Orthorhombic Li2SrPbN2 from first principles

This crystal was derived from LiSrN (P42/mmc) by replacing 50% of the Sr by Pb in an ordered pattern.

PBE: plane-wave DFT (our DFT code), gave the structure
PET-OMat-S: machine-learned potential, relaxed for itself

Computing times, on virtual CPUs of a shared Intel Xeon (Granite Rapids) server
Method | k-points | One run
PBE (our DFT code) | 6×6×6 | 23 s on 1 CPU
revTPSS (VASP) | 6×6×6 | not given
HSEsol (our DFT code) | 4×4×4 | 4.8 min on 2 CPUs
PET-OMat-S | n/a | under 1 s on 1 CPU
One run is the wall time to compute the 12-atom cell from scratch, at fixed geometry with those k-points, plus any analysis of its bands, orbitals and charges, which differs between methods.

A machine-learned potential finds that this structure, once disturbed, distorts and gains at least 86 meV per atom. The density of states is a broadened average over interpolated bands, and can be 20% or more from the value at the Fermi level itself.

The crystal is orthorhombic (Fmmm). Its primitive cell in POSCAR format:
Li2SrPbN2
1.0
-3.8961 3.8832 0
-3.8961 -3.8832 0
0 -3.8832 7.0682
Li N Pb Sr
4 4 2 2
Direct
0.25 0.25 0.5
0.75 0.75 0.5
0 0.5 0
0.5 0 0
0.2366 0.7634 0
0.7634 0.2366 0
0 0.5 0.5
0.5 0 0.5
0.3782 0.6218 0.7564
0.6218 0.3782 0.2436
0.8722 0.1278 0.7444
0.1278 0.8722 0.2556

At 0 K, PBE finds it unstable, with imaginary vibration at the zone centre (down to 244i cm⁻¹).

Method | Formation energy (eV/atom) | Volume per atom (Å³) | Density of states within 0.4 eV of E_F (states/eV per atom)
PBE | −0.153 | 17.82 | 0.16
PET-OMat-S | −0.212 | 17.76 | n/a

It has no band gap in PBE. Local-orbital vdW-DF-C09 in the program SIESTA disagrees on the formation energy, giving −0.439 eV/atom.